Crystal record: Fe3N2 (R-3c)

Fe3N2 was modelled from Cr3N2 (R-3c) by replacing Cr by Fe.

How was it computed?
PBEsol: plane-wave DFT (our DFT code), gave the structure
HSE06: hybrid DFT (our DFT code), relaxed for itself
SevenNet-0: machine-learned potential, relaxed for itself

Computing times, on virtual CPUs of a shared AMD EPYC server
Method | k-points | One run
PBEsol (our DFT code) | 8×8×8 | 26 s on 1 CPU
r2SCAN (our DFT code) | 8×8×8 | 32 s on 1 CPU
MS-PBEl (VASP) | 8×8×8 | not given
HSE06 (our DFT code) | 8×8×8 | 43 s on 8 CPUs
RPA@r2SCAN (VASP) | n/a | not given
SevenNet-0 | n/a | under 1 s on 1 CPU
PBEsol+DMFT (w2dynamics) | 10×10×10 | not given
One run is the wall time to compute the 10-atom cell from scratch, at fixed geometry with those k-points, plus any analysis of its bands, orbitals and charges, which differs between methods. The RPA's time for a cell covers about twenty starts of its program, on the primitive cell and several k-meshes, which count as one run. DMFT's k-points and times are for primitive cells, which can have fewer atoms, and one run covers its bands and all the iterations of its loop.

The properties listed below are for a state with no moment on Fe. Bulk Fe3N2 was computed without spin, since parallel spins gain little or nothing in it. At its relaxed geometry under PBEsol, an antiparallel start keeps its moments and ends about 5 meV per magnetic atom lower, which may be the k-mesh's error, so whether it is magnetic is left open. HSE06 tends to make a metal's bands too wide and its moments too large, so a GGA is often nearer to measurement. The density of states is a broadened average over interpolated bands, and can be 20% or more from the value at the Fermi level itself.

Where are the atoms?
data_Fe3N2
_symmetry_space_group_name_H-M 'R-3c'
_symmetry_Int_Tables_number 167
_cell_length_a 4.695
_cell_length_b 4.695
_cell_length_c 13.15
_cell_angle_alpha 90
_cell_angle_beta 90
_cell_angle_gamma 120
loop_
_atom_site_label
_atom_site_fract_x
_atom_site_fract_y
_atom_site_fract_z
N1 0 0 0.1539
Fe1 0 0.3194 0.25

What does the calculation predict?
Property | Method and value
Formation energy (eV/atom) | PBEsol gives −0.105, HSE06 gives 1.019, SevenNet-0 gives −0.035
Volume per atom (Å³) | PBEsol gives 8.37, HSE06 gives 8.35, SevenNet-0 gives 8.82
Bulk modulus (GPa) | PBEsol gives 328, SevenNet-0 gives 176
Density of states at E_F (states/eV per atom) | PBEsol gives 1.22, HSE06 gives 0.59
Shear modulus (GPa) | PBEsol gives 44, SevenNet-0 gives 38
Debye temperature from elasticity (K) | PBEsol gives 397, SevenNet-0 gives 371

It has no band gap in PBEsol, and the states at the Fermi level are mainly Fe d. It has none in HSE06 either. Dynamical mean-field theory (PBEsol+DMFT in w2dynamics; U = 7.2 eV and J = 0.82 eV on Fe d; a static U of 6 eV on N p) describes the paramagnet at 600 K. Such results depend on U and J, and some true Mott insulators stay metals. The paramagnet is a Fermi liquid. It has a mass enhancement of 1.8 and no large unscreened d moment.

What is known of its stability?
At 0 K, PBEsol finds no imaginary vibration at the zone centre, though HSE06 finds it unstable, with imaginary vibration at the zone centre (down to 208i cm⁻¹). The RPA's numerical error is about 5 meV per atom in a crystal with a clear gap and 15 in one without, or at times three times that, so it doesn't resolve smaller differences. Its formation energies count from magnetic elements whose own energies can be 0.1 to 0.2 eV per atom off. In RPA@r2SCAN (VASP), at the PBEsol geometry and so with some strain energy, this crystal's formation energy from the elements is 0.218 eV/atom.